Relaxed structures: VPt

In VPt, a fraction x of the V atoms was replaced by Ta. Every composition used one cell of 8 atoms with 4 of these sites, and the atoms and the lattice relaxed.

VPt (Pmma), relaxed in r2SCAN+D3(BJ):
{"group": "Pmma", "cell": {"a": 4.355, "b": 2.669, "c": 4.75}, "sites": [["Pt", "2f", 0.25, 0.5, 0.6801], ["V", "2e", 0.25, 0, 0.1698]]}

VPt (Pmma), relaxed in HSE06:
{"group": "Pmma", "cell": {"a": 4.346, "b": 2.662, "c": 4.777}, "sites": [["Pt", "2f", 0.25, 0.5, 0.6796], ["V", "2e", 0.25, 0, 0.1686]]}

VPt (Pmma), relaxed in HSEsol:
{"group": "Pmma", "cell": {"a": 4.312, "b": 2.645, "c": 4.739}, "sites": [["Pt", "2f", 0.25, 0.5, 0.6795], ["V", "2e", 0.25, 0, 0.1686]]}

TaV3Pt4 (Fmm2), relaxed in PBEsol:
{"group": "Fmm2", "cell": {"a": 5.388, "b": 8.863, "c": 9.633}, "sites": [["Pt", "8b", 0.25, 0.25, 0.4622], ["Pt", "8d", 0.2487, 0, 0.7852], ["Ta", "4a", 0, 0, 0.5412], ["V", "4a", 0, 0, 0.0394], ["V", "8c", 0, 0.2403, 0.2123]]}

TaV3Pt4 (Fmm2), relaxed in r2SCAN+D3(BJ):
{"group": "Fmm2", "cell": {"a": 5.389, "b": 8.872, "c": 9.64}, "sites": [["Pt", "8b", 0.25, 0.25, 0.4624], ["Pt", "8d", 0.248, 0, 0.785], ["Ta", "4a", 0, 0, 0.5409], ["V", "4a", 0, 0, 0.0399], ["V", "8c", 0, 0.2384, 0.2122]]}

TaV3Pt4 (Fmm2), relaxed in HSE06:
{"group": "Fmm2", "cell": {"a": 5.384, "b": 8.882, "c": 9.699}, "sites": [["Pt", "8b", 0.25, 0.25, 0.4614], ["Pt", "8d", 0.2455, 0, 0.7854], ["Ta", "4a", 0, 0, 0.5393], ["V", "4a", 0, 0, 0.044], ["V", "8c", 0, 0.2321, 0.2116]]}

TaV3Pt4 (Fmm2), relaxed in HSEsol:
{"group": "Fmm2", "cell": {"a": 5.347, "b": 8.815, "c": 9.626}, "sites": [["Pt", "8b", 0.25, 0.25, 0.4613], ["Pt", "8d", 0.2458, 0, 0.7855], ["Ta", "4a", 0, 0, 0.5398], ["V", "4a", 0, 0, 0.0438], ["V", "8c", 0, 0.2327, 0.2114]]}

TaVPt2 (C2/m), relaxed in PBEsol:
{"group": "C2/m", "cell": {"a": 9.016, "b": 5.43, "c": 6.626, "beta": 132.63}, "sites": [["Pt", "8j", 0.0379, 0.2479, 0.324], ["Ta", "4i", 0.22, 0, 0.1721], ["V", "4i", 0.2038, 0.5, 0.1761]]}

TaVPt2 (C2/m), relaxed in r2SCAN+D3(BJ):
{"group": "C2/m", "cell": {"a": 9.033, "b": 5.429, "c": 6.641, "beta": 132.74}, "sites": [["Pt", "8j", 0.0375, 0.2472, 0.3236], ["Ta", "4i", 0.2214, 0, 0.173], ["V", "4i", 0.2015, 0.5, 0.1752]]}

TaVPt2 (C2/m), relaxed in HSE06:
{"group": "C2/m", "cell": {"a": 9.075, "b": 5.421, "c": 6.663, "beta": 132.64}, "sites": [["Pt", "8j", 0.2132, 0.2537, 0.6758], ["Ta", "4i", 0.0486, 0, 0.8243], ["V", "4i", 0.0246, 0.5, 0.8282]]}

TaVPt2 (C2/m), relaxed in HSEsol:
{"group": "C2/m", "cell": {"a": 9.003, "b": 5.384, "c": 6.617, "beta": 132.65}, "sites": [["Pt", "8j", 0.2131, 0.2535, 0.6755], ["Ta", "4i", 0.049, 0, 0.8255], ["V", "4i", 0.0243, 0.5, 0.8277]]}

Ta3VPt4 (Fmm2), spin-polarized, relaxed in PBEsol:
{"group": "Fmm2", "cell": {"a": 5.495, "b": 9.134, "c": 9.862}, "sites": [["Pt", "8b", 0.25, 0.25, 0.0358], ["Pt", "8d", 0.2474, 0, 0.2115], ["Ta", "4a", 0, 0, 0.4647], ["Ta", "8c", 0, 0.243, 0.7873], ["V", "4a", 0, 0, 0.9661]]}

Ta3VPt4 (Fmm2), spin-polarized, relaxed in r2SCAN+D3(BJ):
{"group": "Fmm2", "cell": {"a": 5.499, "b": 9.171, "c": 9.88}, "sites": [["Pt", "8b", 0.25, 0.25, 0.0356], ["Pt", "8d", 0.2481, 0, 0.211], ["Ta", "4a", 0, 0, 0.4663], ["Ta", "8c", 0, 0.2459, 0.7871], ["V", "4a", 0, 0, 0.9663]]}

Ta3VPt4 (Fmm2), spin-polarized, relaxed in HSE06:
{"group": "Fmm2", "cell": {"a": 5.509, "b": 9.205, "c": 9.936}, "sites": [["Pt", "8b", 0.25, 0.25, 0.0357], ["Pt", "8d", 0.2483, 0, 0.2105], ["Ta", "4a", 0, 0, 0.4679], ["Ta", "8c", 0, 0.2474, 0.7863], ["V", "4a", 0, 0, 0.967]]}

Ta3VPt4 (Fmm2), spin-polarized, relaxed in HSEsol:
{"group": "Fmm2", "cell": {"a": 5.467, "b": 9.133, "c": 9.871}, "sites": [["Pt", "8b", 0.25, 0.25, 0.0359], ["Pt", "8d", 0.2481, 0, 0.2103], ["Ta", "4a", 0, 0, 0.4676], ["Ta", "8c", 0, 0.2468, 0.7867], ["V", "4a", 0, 0, 0.9666]]}

TaPt (Pmma), relaxed in r2SCAN+D3(BJ):
{"group": "Pmma", "cell": {"a": 4.622, "b": 2.776, "c": 4.98}, "sites": [["Pt", "2f", 0.25, 0.5, 0.6766], ["Ta", "2e", 0.25, 0, 0.1811]]}

TaPt (Pmma), relaxed in HSEsol:
{"group": "Pmma", "cell": {"a": 4.594, "b": 2.757, "c": 4.98}, "sites": [["Pt", "2f", 0.25, 0.5, 0.6753], ["Ta", "2e", 0.25, 0, 0.1819]]}
